Relaxed structures: Ba2Sr6Au

One point defect at a time was put into Ba2Sr6Au: Sr vacancy; Ba interstitial. The perfect cell has 36 atoms. Its lattice was held, and the atoms relaxed.

Ba2Sr6Au (Fm-3m), relaxed in PBEsol:
{"group": "Fm-3m", "cell": {"a": 12.176}, "sites": [["Au", "4a", 0, 0, 0], ["Ba", "8c", 0.25, 0.25, 0.25], ["Sr", "24e", 0, 0, 0.2498]]}

Ba2Sr6Au (Fm-3m), relaxed in r2SCAN+D4:
{"group": "Fm-3m", "cell": {"a": 12.418}, "sites": [["Au", "4a", 0, 0, 0], ["Ba", "8c", 0.25, 0.25, 0.25], ["Sr", "24e", 0, 0, 0.249]]}

A neutral Sr vacancy in Ba2Sr6Au (Fm-3m), 36-atom cell, relaxed in r2SCAN:
{"group": "P4mm", "cell": {"a": 12.463, "c": 12.463}, "sites": [["Au", "1a", 0, 0, 0.0018], ["Au", "1b", 0.5, 0.5, 0.9844], ["Au", "2c", 0, 0.5, 0.4999], ["Ba", "4d", 0.245, 0.245, 0.2512], ["Ba", "4d", 0.2679, 0.2679, 0.7523], ["Sr", "1a", 0, 0, 0.2509], ["Sr", "1a", 0, 0, 0.7535], ["Sr", "1b", 0.5, 0.5, 0.2373], ["Sr", "2c", 0, 0.5, 0.2515], ["Sr", "2c", 0, 0.5, 0.7491], ["Sr", "4e", 0, 0.2488, 0.9936], ["Sr", "4e", 0, 0.2521, 0.5084], ["Sr", "4f", 0.2482, 0.5, 0.4904], ["Sr", "4f", 0.2514, 0.5, 0.0094]]}

A neutral Sr vacancy in Ba2Sr6Au (Fm-3m), 36-atom cell, relaxed in PBEsol:
{"group": "P4mm", "cell": {"a": 12.176, "c": 12.176}, "sites": [["Au", "1a", 0, 0, 0.0032], ["Au", "1b", 0.5, 0.5, 0.9732], ["Au", "2c", 0, 0.5, 0.5005], ["Ba", "4d", 0.2451, 0.2451, 0.2513], ["Ba", "4d", 0.2697, 0.2697, 0.7532], ["Sr", "1a", 0, 0, 0.2535], ["Sr", "1a", 0, 0, 0.7534], ["Sr", "1b", 0.5, 0.5, 0.2333], ["Sr", "2c", 0, 0.5, 0.2507], ["Sr", "2c", 0, 0.5, 0.7509], ["Sr", "4e", 0, 0.2501, 0.9941], ["Sr", "4e", 0, 0.2509, 0.509], ["Sr", "4f", 0.2498, 0.5, 0.49], ["Sr", "4f", 0.2511, 0.5, 0.0097]]}

A neutral Sr vacancy in Ba2Sr6Au (Fm-3m), 36-atom cell, relaxed in r2SCAN+D4:
{"group": "P4mm", "cell": {"a": 12.418, "c": 12.418}, "sites": [["Au", "1a", 0, 0, 0.0022], ["Au", "1b", 0.5, 0.5, 0.9822], ["Au", "2c", 0, 0.5, 0.4999], ["Ba", "4d", 0.2448, 0.2448, 0.2513], ["Ba", "4d", 0.2688, 0.2688, 0.7524], ["Sr", "1a", 0, 0, 0.2517], ["Sr", "1a", 0, 0, 0.7534], ["Sr", "1b", 0.5, 0.5, 0.2368], ["Sr", "2c", 0, 0.5, 0.2512], ["Sr", "2c", 0, 0.5, 0.7495], ["Sr", "4e", 0, 0.2492, 0.9933], ["Sr", "4e", 0, 0.2517, 0.5088], ["Sr", "4f", 0.2488, 0.5, 0.4901], ["Sr", "4f", 0.251, 0.5, 0.0096]]}

A neutral Ba interstitial in Ba2Sr6Au (Fm-3m), 36-atom cell, relaxed in r2SCAN:
37
Lattice="0 -12.4627 0 -12.4627 0 0 0 0 -12.4627" pbc="T T T"
Sr -12.413 -9.482 -12.444
Sr -6.25 -9.301 -12.388
Sr -3.155 -6.288 -12.401
Sr -6.182 -3.115 -12.404
Sr -0.366 -3.236 -11.979
Sr -12.391 -12.442 -9.453
Sr -6.24 -6.324 -9.408
Ba -3.116 -9.457 -9.347
Ba -9.347 -9.307 -9.347
Sr -12.454 -6.324 -9.286
Ba -9.347 -3.166 -9.347
Ba -3.116 -3.053 -9.347
Sr -6.303 -12.442 -9.241
Sr -5.865 -3.236 -6.715
Sr -6.281 -9.482 -6.25
Sr -12.444 -9.301 -6.306
Sr -3.077 -6.288 -6.294
Sr -0.049 -3.115 -6.29
Au -12.452 -6.214 -6.194
Sr -9.413 -0.048 -6.192
Sr -3.199 -0.011 -6.223
Sr -9.353 -6.089 -6.061
Au -6.319 -0.237 -6.05
Ba -7.811 -2.777 -3.787
Sr -0.293 -12.129 -3.214
Ba -9.347 -9.443 -3.116
Ba -3.116 -9.222 -3.116
Sr -6.158 -6.391 -3.128
Sr -0.073 -6.391 -3.103
Ba -3.116 -3.17 -3.116
Sr -5.938 -12.129 -3.018
Ba -10.883 -2.777 -2.445
Sr -9.341 -6.089 -0.171
Au -12.376 -0.237 -0.182
Au -6.242 -6.214 -0.037
Sr -9.281 -0.048 -0.039
Sr -3.033 -0.011 -0.009

A neutral Ba interstitial in Ba2Sr6Au (Fm-3m), 36-atom cell, relaxed in PBEsol:
37
Lattice="0 -12.1764 0 -12.1764 0 0 0 0 -12.1764" pbc="T T T"
Sr -12.128 -9.268 -12.164
Sr -2.963 -0.004 -12.166
Sr -6.098 -9.092 -12.1
Sr -3.072 -6.156 -12.109
Sr -6.036 -3.019 -12.123
Sr -0.357 -3.197 -11.695
Sr -12.12 -12.162 -9.238
Sr -6.103 -6.186 -9.188
Ba -3.044 -9.222 -9.132
Ba -9.132 -9.108 -9.132
Sr -12.161 -6.186 -9.077
Ba -9.132 -3.081 -9.132
Ba -3.044 -3 -9.132
Sr -6.144 -12.162 -9.027
Sr -5.731 -3.197 -6.57
Sr -12.166 -9.092 -6.164
Sr -3.017 -6.156 -6.155
Sr -6.136 -9.268 -6.1
Sr -0.052 -3.019 -6.142
Sr -9.225 -0.035 -6.057
Sr -3.125 -0.004 -6.098
Au -12.161 -6.06 -6.038
Sr -9.115 -5.947 -5.924
Au -6.187 -0.253 -5.889
Ba -7.617 -2.695 -3.692
Sr -0.307 -11.838 -3.17
Sr -6.015 -6.243 -3.085
Ba -9.132 -9.227 -3.044
Ba -3.044 -9.006 -3.044
Sr -0.073 -6.243 -3.004
Ba -3.044 -3.085 -3.044
Sr -5.781 -11.838 -2.918
Ba -10.647 -2.695 -2.396
Sr -9.149 -5.947 -0.164
Au -12.078 -0.253 -0.199
Au -6.104 -6.06 -0.05
Sr -9.039 -0.035 -0.031

A neutral Ba interstitial in Ba2Sr6Au (Fm-3m), 36-atom cell, relaxed in r2SCAN+D4:
37
Lattice="0 -12.4184 0 -12.4184 0 0 0 0 -12.4184" pbc="T T T"
Sr -6.178 -9.268 -12.391
Sr -3.155 -6.284 -12.397
Sr -9.204 -12.298 -12.313
Sr -0.464 -3.241 -11.963
Sr -6.185 -6.282 -9.366
Sr -12.372 -0.002 -9.412
Ba -3.105 -9.427 -9.314
Ba -9.314 -9.246 -9.314
Sr -0.024 -6.282 -9.262
Ba -9.314 -3.153 -9.314
Ba -3.105 -3.034 -9.314
Sr -6.255 -0.002 -9.215
Sr -5.745 -3.241 -6.665
Sr -9.423 -12.298 -6.314
Sr -6.227 -9.447 -6.186
Sr -0.031 -9.268 -6.237
Sr -3.054 -6.284 -6.23
Au -12.39 -6.19 -6.177
Sr -12.378 -3.094 -6.154
Sr -3.197 0 -6.165
Sr -9.296 -6.2 -6.146
Au -6.344 -0.248 -6.062
Ba -8.102 -2.742 -4.21
Sr -0.169 -12.248 -3.212
Ba -9.314 -9.399 -3.105
Ba -3.105 -9.238 -3.105
Sr -12.412 -6.243 -3.084
Sr -6.215 -6.243 -3.125
Ba -3.105 -3.149 -3.105
Sr -6.04 -12.248 -2.997
Ba -10.526 -2.742 -1.999
Sr -9.332 -6.2 -0.063
Sr -6.25 -3.094 -0.055
Au -12.284 -0.248 -0.148
Sr -12.401 -9.447 -0.023
Au -6.238 -6.19 -0.032
Sr -3.012 0 -0.044
